Monoclinic Nb2ZrRe from first principles

This crystal was built from Nb2VRe (P2/m; itself made from NbW by substitution) by replacing V by Zr.

Method
PBEsol: plane-wave DFT, gave the structure
MACE-MPA-0: machine-learned potential, relaxed for itself

Computing times, on virtual CPUs of a shared Intel Xeon (Granite Rapids) server
Method | k-points | One run
PBEsol | 15×9×8 | 90 s on 1 CPU
r2SCAN | 15×9×8 | 1.7 min on 1 CPU
MACE-MPA-0 | n/a | under 1 s on 1 CPU
One run is the wall time to compute the 4-atom cell from scratch, at fixed geometry with those k-points, plus any analysis of its bands, orbitals and charges, which differs between methods.

The density of states is a broadened average over interpolated bands, and can be 20% or more from the value at the Fermi level itself. The Fermi velocity is from interpolated bands, which at times puts it 10 to 20% too low.

Properties
Property | PBEsol | MACE-MPA-0
Formation energy (eV/atom) | −0.075 | −0.068
Volume per atom (Å³) | 17.39 | 18.09
Bulk modulus (GPa) | n/a | 207
Density of states at E_F (states/eV per atom) | 0.97 | n/a
Highest phonon at Γ (cm⁻¹) | 227 | 217
Mean Fermi velocity (10⁵ m/s) | 4.4 | n/a

It has no band gap in PBEsol, and the states at the Fermi level are mainly Nb d and Zr d.

Stability
At 0 K, PBEsol finds no imaginary vibration at the zone centre.

Structure
The crystal is monoclinic, P2/m (No. 10), with a = 2.907 Å, b = 4.539 Å, c = 5.383 Å, β = 101.7°. Its sites are Zr 1e (1/2, 1/2, 0); Nb 2m (0.237, 0, 0.263); Re 1f (0, 1/2, 1/2).